Tetragonal Zr4Ir4FeCoNi2Al4 from first principles

This crystal was built from Zr2Ir2CoNiAl2 (P-4m2) by replacing 50% of the Co by Fe in an ordered pattern.

Method
VASP relaxed the cell in PBEsol, with PBE PAW potentials (Al, Fe, Co, Ni, Zr_sv, Ir), a 450 eV cutoff, Gaussian smearing of 0.1 eV. A copy was also relaxed with the machine-learned potential PET-OMat-S.

Computing times, on virtual CPUs of a shared AMD EPYC server
Method | k-points | One run
PBEsol (VASP) | 5×5×5 | not given
r2SCAN (VASP) | 5×5×5 | not given
PET-OMat-S | n/a | under 1 s on 1 CPU
PBEsol+DMFT (w2dynamics) | 6×6×6 | 13 min on 16 CPUs
One run is the wall time to compute the 16-atom cell from scratch, at fixed geometry with those k-points, plus any analysis of its bands, orbitals and charges, which differs between methods. DMFT's k-points and times are for primitive cells, which can have fewer atoms, and one run covers its bands and all the iterations of its loop.

The anisotropy is the energy with the spins across an axis, as a mean over such directions, less that with them along it. Here that axis is the crystal's main axis of symmetry. It is the spin-orbit part alone, with no dipolar or shape energy, for a perfectly ordered crystal at 0 K, from the magnetic force theorem on a finer k-mesh than the one listed (in the first method, 11×11×11). In tests on 17 metals, PBEsol gave the measured sign for 16, but came within a factor of two for only 10. Bulk Zr4Ir4FeCoNi2Al4 was computed with parallel spins. At its relaxed geometry under PBEsol, one antiparallel start ends about 30 meV per magnetic atom higher, and no other order was tried.

Structure
The crystal is tetragonal (I-42m). Its primitive cell in extended XYZ format, in Å:
16
Lattice="-4.3594 4.3594 0 -4.3594 -4.3594 0 4.3594 0 6.227" pbc="T T T"
Al 0 2.182 4.68
Al 0 -2.182 4.68
Al -6.541 0 1.547
Al -2.178 0 1.547
Fe 0 0 0
Co -4.359 0 0
Ni -2.18 -2.18 3.113
Ni -2.18 2.18 3.113
Zr -4.359 -2.186 1.554
Zr -4.359 2.186 1.554
Zr 2.186 0 4.673
Zr -2.186 0 4.673
Ir -2.18 -2.18 0
Ir -2.18 2.18 0
Ir 0 0 3.116
Ir -4.359 0 3.111

Properties
Property | PBEsol | PET-OMat-S
Formation energy (eV/atom) | −0.739 | −0.735
Spin moment per atom (μB) | 0.10 | n/a
Volume per atom (Å³) | 14.79 | 15.25
Magnetocrystalline anisotropy (positive for an easy axis), in meV/atom | −0.013 | n/a

It has no band gap in PBEsol. Dynamical mean-field theory (PBEsol+DMFT in w2dynamics; U = 7.3 eV and J = 0.88 eV on Co d; U = 6.6 eV and J = 0.82 eV on Fe d; U = 8.5 eV and J = 0.93 eV on Ni d) describes the paramagnet at 600 K. Such results depend on U and J. The paramagnet is a metal whose quasiparticles are damped, so its mass enhancement is rough. It has a mass enhancement of 1.7 and unscreened d moments of up to 0.8 μB.

Stability
At 0 K, PET-OMat-S finds no imaginary vibration in a supercell of 64 atoms.